Relaxed structures: Al2PAs

Films of Al2PAs with (11-20) faces were cut to different thicknesses. Each has the bulk's composition, and bare surfaces. Indices refer to the conventional cell of the ordered crystal (R3m). On the cubic axes of the simpler crystal in which P and As aren't told apart, (11-20) is of the type {110}. The in-plane lattice was held at the bulk's, and all atoms relaxed.

The (11-20) surface of Al2PAs (R3m), 11.9 Å film, relaxed in PBE (GPAW):
24
Lattice="6.8874 0 0 -2.2939 6.4911 0 0 0 22.9284" pbc="T T F"
As -1.201 5.734 6.162
P 3.405 2.448 6.414
Al 5.455 3.435 6.941
Al 3.186 0.191 7.023
Al -2.248 6.401 8.32
Al 2.431 3.206 8.444
As 0.097 2.37 8.498
P 2.381 5.617 8.521
As -1.082 5.641 10.395
P 3.507 2.386 10.461
Al -1.118 3.173 10.515
Al 1.272 6.459 10.503
Al 2.419 3.213 12.426
Al -2.265 6.418 12.414
As 0.065 2.396 12.534
P 2.36 5.631 12.467
P 3.527 2.372 14.408
As -1.05 5.616 14.431
Al 1.285 6.451 14.484
Al -1.101 3.155 14.608
Al 2.039 3.437 15.906
Al 6.602 0.189 15.988
P 2.258 5.693 16.514
As -0.054 2.489 16.767
